Relaxed structures: HfO2

Shear strain was applied to HfO2 between [110] and [001]. The strain is the decrease of the right angle between them, in hundredths of a radian. Only the atoms relaxed in the strained cells.

HfO2 (I41/amd), +1.2% shear strain between [110] and [001], relaxed in PBEsol (VASP):
{"group": "C2/c", "cell": {"a": 5.618, "b": 5.618, "c": 5.908, "beta": 117.7}, "sites": [["Hf", "4e", 0, 0.1275, 0.75], ["O", "8f", 0.2035, 0.1222, 0.1546]]}

HfO2 (I41/amd), +2.4% shear strain between [110] and [001], relaxed in PBEsol (VASP):
{"group": "C2/c", "cell": {"a": 5.619, "b": 5.618, "c": 5.879, "beta": 117.16}, "sites": [["Hf", "4e", 0, 0.13, 0.75], ["O", "8f", 0.2046, 0.1194, 0.1544]]}

HfO2 (I41/amd), +3.6% shear strain between [110] and [001], relaxed in PBEsol (VASP):
{"group": "C2/c", "cell": {"a": 5.619, "b": 5.618, "c": 5.849, "beta": 116.63}, "sites": [["Hf", "4e", 0, 0.1324, 0.75], ["O", "8f", 0.2056, 0.1167, 0.1541]]}
